Relaxed structures: Ba4Ca3Mg

One point defect at a time was put into Ba4Ca3Mg: Ca vacancy (12-fold site); H interstitial. The perfect cell has 32 atoms. Its lattice was held, and the atoms relaxed.

Ba4Ca3Mg (P4/mmm), relaxed in PBEsol:
{"group": "P4/mmm", "cell": {"a": 4.416, "c": 19.236}, "sites": [["Ba", "2g", 0, 0, 0.1288], ["Ba", "2g", 0, 0, 0.395], ["Ca", "1c", 0.5, 0.5, 0], ["Ca", "2h", 0.5, 0.5, 0.2601], ["Mg", "1d", 0.5, 0.5, 0.5]]}

Ba4Ca3Mg (P4/mmm), relaxed in r2SCAN (doubtful: it relaxed to a cell whose proportions differ from the given one's by over 8%):
{"group": "P4/mmm", "cell": {"a": 4.414, "c": 21.156}, "sites": [["Ba", "2g", 0, 0, 0.132], ["Ba", "2g", 0, 0, 0.4006], ["Ca", "1c", 0.5, 0.5, 0], ["Ca", "2h", 0.5, 0.5, 0.265], ["Mg", "1d", 0.5, 0.5, 0.5]]}

A neutral Ca vacancy (12-fold site) in Ba4Ca3Mg (P4/mmm), 32-atom cell, relaxed in PBEsol:
{"group": "I4/mmm", "cell": {"a": 8.831, "c": 38.471}, "sites": [["Ba", "16m", 0.2445, 0.2445, 0.4372], ["Ba", "16m", 0.2458, 0.2458, 0.1975], ["Ca", "2a", 0, 0, 0], ["Ca", "4c", 0, 0.5, 0], ["Ca", "4e", 0, 0, 0.1273], ["Ca", "4e", 0, 0, 0.3664], ["Ca", "8g", 0, 0.5, 0.129], ["Mg", "4d", 0, 0.5, 0.25], ["Mg", "4e", 0, 0, 0.2526]]}

A neutral Ca vacancy (12-fold site) in Ba4Ca3Mg (P4/mmm), 32-atom cell, relaxed in r2SCAN (doubtful: it relaxed to a cell whose proportions differ from the given one's by over 8%):
{"group": "I4/mmm", "cell": {"a": 8.828, "c": 42.311}, "sites": [["Ba", "16m", 0.2473, 0.2473, 0.0638], ["Ba", "16m", 0.2482, 0.2482, 0.3], ["Ca", "2b", 0, 0, 0.5], ["Ca", "4c", 0, 0.5, 0], ["Ca", "4e", 0, 0, 0.1331], ["Ca", "4e", 0, 0, 0.3697], ["Ca", "8g", 0, 0.5, 0.1307], ["Mg", "4d", 0, 0.5, 0.25], ["Mg", "4e", 0, 0, 0.2488]]}

A neutral H interstitial in Ba4Ca3Mg (P4/mmm), 32-atom cell, relaxed in PBEsol:
33
Lattice="0 8.8314 0 -8.8314 0 0 4.4157 4.4157 19.2356" pbc="T T T"
Ca -6.611 2.218 0.147
Ca -6.611 6.611 0.092
Ca -2.218 6.611 0.147
Ca -2.219 2.219 0.203
Ba 0.101 8.73 2.54
Ba -4.518 4.518 2.584
Ba 0.102 4.518 2.562
H -6.623 6.623 2.596
Ba -4.518 8.73 2.562
Ca -6.633 2.2 5.026
Ca -2.2 2.2 4.967
Ca -2.2 6.633 5.026
Ca -6.633 6.633 5.08
Ba -4.407 4.407 7.614
Ba -0.01 4.407 7.623
Ba -4.407 8.841 7.623
Ba -0.01 8.841 7.632
Mg 2.207 6.624 9.644
Mg -2.208 6.624 9.662
Mg -2.208 11.039 9.669
Mg 2.207 11.039 9.662
Ba -4.417 4.417 11.678
Ba 0.001 4.417 11.688
Ba -4.417 8.831 11.688
Ba 0.001 8.83 11.697
Ca -2.217 6.614 14.327
Ca 2.217 6.614 14.316
Ca -2.217 11.048 14.335
Ca 2.217 11.048 14.327
Ba -4.422 4.422 16.917
Ba 0.008 4.422 16.896
Ba -4.422 8.823 16.896
Ba 0.008 8.823 16.874

A neutral H interstitial in Ba4Ca3Mg (P4/mmm), 32-atom cell, relaxed in r2SCAN (doubtful: it relaxed to a cell whose proportions differ from the given one's by over 8%):
33
Lattice="0 8.8278 0 -8.8278 0 0 4.4139 4.4139 21.1557" pbc="T T T"
Ca -6.611 2.216 0.133
Ca -2.216 6.611 0.133
Ca -2.216 2.216 0.151
Ca -6.611 6.611 0.178
Ba -4.47 4.47 2.895
Ba 0.056 4.471 2.876
H -6.621 6.621 2.903
Ba -4.471 8.772 2.876
Ba 0.056 8.771 2.856
Ca -6.629 2.201 5.646
Ca -2.199 2.199 5.626
Ca -6.628 6.628 5.589
Ca -2.201 6.629 5.646
Ba -4.424 4.424 8.496
Ba 0.009 4.425 8.504
Ba -4.425 8.818 8.504
Ba 0.01 8.817 8.511
Mg -2.208 6.621 10.625
Mg 2.208 6.62 10.642
Mg -2.207 11.035 10.614
Mg 2.207 11.036 10.625
Ba -4.412 4.412 12.744
Ba -0.002 4.413 12.749
Ba -4.413 8.83 12.749
Ba -0.001 8.829 12.754
Ca -2.213 6.615 15.658
Ca 2.214 6.614 15.659
Ca -2.212 11.04 15.653
Ca 2.213 11.041 15.658
Ba -4.404 4.404 18.523
Ba -0.009 4.405 18.507
Ba -4.405 8.837 18.507
Ba -0.008 8.836 18.49
